Relaxed structures: Cd5SeTe4

In Cd5SeTe4, one Cd atom in 15 (site 1 of 5) was replaced by Mn or Zn. All runs used one cell of 30 atoms, in which the atoms and the lattice relaxed.

Mn substituting for Cd (site 1 of 5) in Cd5SeTe4 (Cm), 1 in 15, spin-polarized, relaxed in PBEsol (Quantum ESPRESSO):
30
Lattice="-6.7925 3.9217 -0.0011 0 7.8433 0.0011 -2.2686 -1.3098 -18.4404" pbc="T T T"
Cd -4.532 2.612 -18.264
Cd -6.796 6.534 -18.264
Mn -2.268 6.534 -18.178
Se -2.268 1.207 -17.613
Se -4.448 5.275 -17.613
Se -6.881 9.198 -17.613
Cd -2.265 1.286 -14.972
Cd -4.517 5.235 -14.972
Cd -6.811 9.16 -14.972
Te -6.782 3.928 -13.972
Te -2.267 3.904 -13.979
Te -4.545 7.849 -13.979
Cd -6.792 3.922 -11.164
Cd -2.267 3.915 -11.174
Cd -4.535 7.844 -11.174
Te -4.529 2.611 -10.172
Te -6.796 6.538 -10.172
Te -2.27 6.533 -10.185
Cd -4.524 2.61 -7.365
Cd -6.794 6.542 -7.365
Cd -2.272 6.532 -7.377
Te -2.258 1.299 -6.375
Te -4.536 5.224 -6.375
Te -6.796 9.16 -6.375
Cd -2.228 1.283 -3.569
Cd -4.566 5.207 -3.568
Cd -6.795 9.194 -3.569
Te -2.265 3.92 -2.633
Te -4.531 7.843 -2.633
Te -6.793 3.921 -2.461

Zn substituting for Cd (site 1 of 5) in Cd5SeTe4 (Cm), 1 in 15, relaxed in PBEsol (Quantum ESPRESSO):
30
Lattice="-6.7813 3.9153 -0.0011 -0.0001 7.8304 0.0011 -2.2648 -1.3076 -18.4494" pbc="T T T"
Cd -4.524 2.607 -18.266
Cd -6.786 6.524 -18.266
Zn -2.264 6.523 -18.261
Se -2.264 1.167 -17.622
Se -4.408 5.286 -17.623
Se -6.903 9.202 -17.622
Cd -2.262 1.266 -14.984
Cd -4.495 5.235 -14.984
Cd -6.816 9.153 -14.984
Te -6.761 3.927 -13.976
Te -2.264 3.885 -13.982
Te -4.549 7.842 -13.982
Cd -6.778 3.917 -11.17
Cd -2.263 3.906 -11.179
Cd -4.53 7.832 -11.179
Te -4.522 2.607 -10.168
Te -6.785 6.526 -10.168
Te -2.266 6.522 -10.188
Cd -4.516 2.607 -7.365
Cd -6.782 6.531 -7.365
Cd -2.267 6.522 -7.383
Te -2.254 1.296 -6.37
Te -4.526 5.217 -6.371
Te -6.786 9.146 -6.37
Cd -2.23 1.284 -3.567
Cd -4.552 5.202 -3.567
Cd -6.784 9.173 -3.567
Te -2.262 3.913 -2.624
Te -4.523 7.83 -2.624
Te -6.781 3.915 -2.474
